Cd3ZnHgSe4Te (Cm)

This crystal was derived from Cd3Hg2Se4Te (Cm; itself made from CdSe by substitution) by replacing 50% of the Hg by Zn in an ordered pattern.

Method
The geometry is from r2SCAN (our DFT code, 500 eV cutoff) under symmetry constraints. Single-point runs followed with the hybrid HSE06 (VASP). Values from PBEsol (our DFT code) and the machine-learned potential MACE-MPA-0 follow a separate relaxation.

Computing times, on virtual CPUs of a shared Intel Xeon server
Method | k-points | One run
r2SCAN (our DFT code) | 6×5×6 | 5 min on 6 CPUs
PBEsol (our DFT code) | 6×5×6 | 2.2 min on 4 CPUs
HSE06 (VASP) | 3×3×3 | not given
HSEsol (VASP) | 3×3×3 | not given
MACE-MPA-0 | n/a | under 1 s on 1 CPU
One run is the wall time to compute the 10-atom cell from scratch, at fixed geometry with those k-points, plus any analysis of its bands, orbitals and charges, which differs between methods.

Spin-orbit coupling is left out of the properties listed below, though the crystal holds Hg and Te.

Properties
Band gap (eV): r2SCAN gives 0.67, HSE06 gives 1.16, PBEsol gives 0.20
Formation energy (eV/atom): r2SCAN gives −0.624, PBEsol gives −0.466, MACE-MPA-0 gives −0.528
Volume per atom (Å³): r2SCAN gives 28.85, PBEsol gives 28.15, MACE-MPA-0 gives 30.19
Bulk modulus (GPa): MACE-MPA-0 gives 40
Harmonic-mean electron mass (m_e): r2SCAN gives 0.070
Harmonic-mean hole mass (m_e): r2SCAN gives 0.18

In r2SCAN the gap is direct; the valence edge is mainly Se p and Te p.

Stability
At 0 K, r2SCAN finds no imaginary vibration at the zone centre. Its r2SCAN energy of mixing from Cd3Hg2Se4Te and Cd3Zn2Se4Te in the Cm structure is +5 meV/atom.

Structure
Monoclinic, Cm (No. 8), with a = 22.435 Å, b = 4.344 Å, c = 6.156 Å, β = 105.9°
Se 2a (0.6954, 0, 0.449), 2a (0.3033, 0, 0.065), 2a (0.8979, 0, 0.656), 2a (0.5039, 0, 0.259)
Cd 2a (0.9983, 0, 0.004), 2a (0.2019, 0, 0.206), 2a (0.4044, 0, 0.416)
Te 2a (0.1001, 0, 0.817)
Zn 2a (0.5997, 0, 0.572)
Hg 2a (0.7950, 0, 0.805)

Zn has 2 Se at 2.46 and 2 Te at 2.64 Å; Hg has 4 Se at 2.67 to 2.71 Å.